Monoclinic BaLiNiF6 from first principles

BaLiNiF6 was modelled from BaAgNiF6 (C2) by replacing Ag by Cu, then replacing Cu by Li.

How was it computed?
VASP relaxed the cell in PBEsol, with PBE PAW potentials (Li_sv, F, Ni, Ba_sv_GW), a 520 eV cutoff, Gaussian smearing of 0.1 eV. That geometry also served for the hybrid HSE06 (VASP).

Computing times, on virtual CPUs of a shared Intel Xeon server
Method | k-points | One run
PBEsol (VASP) | 7×7×6 | 2.5 min on 8 CPUs
HSE06 (VASP) | 4×4×3 | 21 min on 16 CPUs
One run is the wall time to compute the 9-atom cell from scratch, at fixed geometry with those k-points, plus any analysis of its bands, orbitals and charges, which differs between methods.

The spins were started parallel, and another order may lie lower.

Where are the atoms?
The crystal is monoclinic (C2). Its primitive cell in JSON:
{"lattice_angstrom": [[2.6402, -4.3872, 0.0086], [2.6402, 4.3872, 0.0086], [-0.1415, 0.0, 5.4967]], "species": ["F", "F", "F", "F", "F", "F", "Ni", "Li", "Ba"], "fractional": [[0.3057, 0.9512, 0.189], [0.0488, 0.6943, 0.811], [0.6395, 0.6991, 0.1863], [0.3009, 0.3605, 0.8137], [0.0534, 0.3493, 0.2154], [0.6507, 0.9466, 0.7846], [0.3296, 0.6704, 0.0], [0.9866, 0.0134, 0.0], [0.6624, 0.3376, 0.5]]}

What does the calculation predict?
Band gap (eV): PBEsol gives 0.35, HSE06 gives 3.05
Formation energy (eV/atom): PBEsol gives −2.695
Spin moment per atom (μB): PBEsol gives 0.11, HSE06 gives 0.11
Volume per atom (Å³): PBEsol gives 14.15

In PBEsol the valence edge is mainly Ni d and F p; the conduction edge is mainly Ni d and F p. PBEsol+DMFT in the program w2dynamics has no result, as its moments came out too far above those with which the cell was relaxed.

What is known of its stability?
The machine-learned potential MACE-MPA-0 relaxes the crystal into a higher symmetry, or very nearly so.